Crystal record: Na3SbAs2Cl2 (Fmm2)

This crystal was derived from Na3SbAs2I2 (Fmm2; itself made from Na3SbSe4 by substitution) by replacing I by Cl.

How was it computed?
PBEsol: plane-wave DFT (VASP), gave the structure

Computing times, on virtual CPUs of a shared server
Method | k-points | One run
PBEsol (VASP) | 7×7×7 | 2.7 min on 1 CPU
r2SCAN+D3(BJ) (VASP) | 7×7×7 | 5.9 min on 2 CPUs
One run is the wall time to compute the 8-atom cell from scratch, at fixed geometry with those k-points, plus any analysis of its bands, orbitals and charges, which differs between methods.

An atom moved by 1.2 Å as the cell relaxed, so its bonds may not be those that it was built with. A machine-learned potential finds that this structure, once disturbed, distorts and gains at least 152 meV per atom. The density of states is a broadened average over interpolated bands, and can be 20% or more from the value at the Fermi level itself. PBEsol: This metal's phonons change too much with the k-mesh or smearing to give. A review of the runs doubts the volume per atom from PET-OMAD-S, as the result may have an error that comes from the set-up or the analysis.

Where are the atoms?
data_Na3SbAs2Cl2
_symmetry_space_group_name_H-M 'Fmm2'
_symmetry_Int_Tables_number 42
_cell_length_a 9.107
_cell_length_b 11.98
_cell_length_c 6.92
_cell_angle_alpha 90
_cell_angle_beta 90
_cell_angle_gamma 90
loop_
_atom_site_label
_atom_site_fract_x
_atom_site_fract_y
_atom_site_fract_z
Na1 0.25 0.25 0.3649
Na2 0 0 0.6446
As1 0.2411 0 0.367
Sb1 0 0 0.163
Cl1 0 0.2388 0.1142

What does the calculation predict?
Method | Formation energy (eV/atom) | Volume per atom (Å³) | Density of states at E_F (states/eV per atom)
PBEsol | −0.671 | 23.59 | 0.38

It has no band gap in PBEsol, and the states at the Fermi level are mainly As p. The machine-learned potential PET-OMAD-S has no result, as it relaxes the crystal to another structure.

What is known of its stability?
At 0 K, PBEsol finds it unstable, with imaginary vibration at the zone centre (down to 105i cm⁻¹).